Rb2Sn2O5 (P4/mmm)

Rb2Sn2O5 was built from Rb2Hf2O5 (P4/mmm) by replacing Hf by Sn.

Structure relaxed by PBE in the program VASP. Relaxed separately: the machine-learned potential SevenNet-0.

Computing times, on virtual CPUs of a shared server
Method | k-points | One run
PBE (VASP) | 8×8×4 | 4.1 min on 1 CPU
r2SCAN (VASP) | 8×8×4 | 4.2 min on 2 CPUs
SevenNet-0 | n/a | under 1 s on 1 CPU
One run is the wall time to compute the 9-atom cell from scratch, at fixed geometry with those k-points, plus any analysis of its bands, orbitals and charges, which differs between methods.

The density of states is a broadened average over interpolated bands, and can be 20% or more from the value at the Fermi level itself.

The crystal is tetragonal (P4/mmm). Its primitive cell in POSCAR format:
Rb2Sn2O5
1.0
4.0459 0 0
0 4.0459 0
0 0 9.3272
O Rb Sn
5 2 2
Direct
0.5 0 0.2339
0.5 0 0.7661
0.5 0.5 0.5
0 0.5 0.2339
0 0.5 0.7661
0 0 0
0 0 0.5
0.5 0.5 0.282
0.5 0.5 0.718

At 0 K, PBE finds no imaginary vibration at the zone centre.

Property | PBE | SevenNet-0
Formation energy (eV/atom) | −1.445 | −1.496
Volume per atom (Å³) | 16.96 | 16.96
Bulk modulus (GPa) | 72 | 76
Density of states at E_F (states/eV per atom) | 0.11 | n/a
Shear modulus (GPa) | 35 | 38
Debye temperature from elasticity (K) | 333 | 346
Highest phonon at Γ (cm⁻¹) | 652 | 675

It has no band gap in PBE, and the states at the Fermi level are mainly O p.